Relaxed structures: Pt2Si

In Pt2Si, one Si atom in 8 was replaced by Nb, Rh or Re. All runs used one cell of 24 atoms, in which the atoms and the lattice relaxed.

Pt2Si (I4/mmm), relaxed in PBEsol:
{"group": "I4/mmm", "cell": {"a": 3.93, "c": 5.94}, "sites": [["Pt", "4d", 0, 0.5, 0.25], ["Si", "2a", 0, 0, 0]]}

Nb substituting for Si in Pt2Si (I4/mmm), 1 in 8, relaxed in PBEsol:
{"group": "I4/mmm", "cell": {"a": 7.859, "c": 12.228}, "sites": [["Nb", "2a", 0, 0, 0], ["Pt", "16n", 0, 0.2487, 0.3771], ["Pt", "16n", 0, 0.257, 0.1326], ["Si", "2b", 0, 0, 0.5], ["Si", "4c", 0, 0.5, 0], ["Si", "8f", 0.25, 0.25, 0.25]]}

Nb substituting for Si in Pt2Si (I4/mmm), 1 in 8, relaxed in r2SCAN:
{"group": "I4/mmm", "cell": {"a": 7.888, "c": 12.272}, "sites": [["Nb", "2a", 0, 0, 0], ["Pt", "16n", 0, 0.2486, 0.3774], ["Pt", "16n", 0, 0.2572, 0.1332], ["Si", "2b", 0, 0, 0.5], ["Si", "4c", 0, 0.5, 0], ["Si", "8f", 0.25, 0.25, 0.25]]}

Rh substituting for Si in Pt2Si (I4/mmm), 1 in 8, relaxed in PBEsol:
{"group": "I4/mmm", "cell": {"a": 8.039, "c": 11.493}, "sites": [["Pt", "16n", 0, 0.2481, 0.3764], ["Pt", "16n", 0, 0.2581, 0.1303], ["Rh", "2a", 0, 0, 0], ["Si", "2b", 0, 0, 0.5], ["Si", "4c", 0, 0.5, 0], ["Si", "8f", 0.25, 0.25, 0.25]]}

Rh substituting for Si in Pt2Si (I4/mmm), 1 in 8, relaxed in r2SCAN:
{"group": "I4/mmm", "cell": {"a": 7.978, "c": 11.817}, "sites": [["Pt", "16n", 0, 0.2487, 0.3774], ["Pt", "16n", 0, 0.2562, 0.1333], ["Rh", "2a", 0, 0, 0], ["Si", "2b", 0, 0, 0.5], ["Si", "4c", 0, 0.5, 0], ["Si", "8f", 0.25, 0.25, 0.25]]}

Re substituting for Si in Pt2Si (I4/mmm), 1 in 8, spin-polarized, relaxed in PBEsol:
{"group": "Fmm2", "cell": {"a": 11.071, "b": 12.236, "c": 11.076}, "sites": [["Pt", "16e", 0.1238, 0.1256, 0.6271], ["Pt", "16e", 0.1258, 0.1194, 0.3772], ["Pt", "16e", 0.1264, 0.1441, 0.8731], ["Pt", "16e", 0.1278, 0.1219, 0.1269], ["Re", "4a", 0, 0, 0.982], ["Si", "4a", 0, 0, 0.5047], ["Si", "8b", 0.25, 0.25, 0.0086], ["Si", "8c", 0, 0.2407, 0.2454], ["Si", "8d", 0.2393, 0, 0.7593]]}

Re substituting for Si in Pt2Si (I4/mmm), 1 in 8, spin-polarized, relaxed in r2SCAN:
{"group": "Fmm2", "cell": {"a": 11.133, "b": 12.239, "c": 11.139}, "sites": [["Pt", "16e", 0.1239, 0.1249, 0.3737], ["Pt", "16e", 0.1254, 0.1197, 0.6231], ["Pt", "16e", 0.127, 0.1421, 0.1275], ["Pt", "16e", 0.128, 0.1251, 0.8726], ["Re", "4a", 0, 0, 0.0137], ["Si", "4a", 0, 0, 0.4961], ["Si", "8b", 0.25, 0.25, 0.4937], ["Si", "8c", 0, 0.2427, 0.7533], ["Si", "8d", 0.2418, 0, 0.243]]}
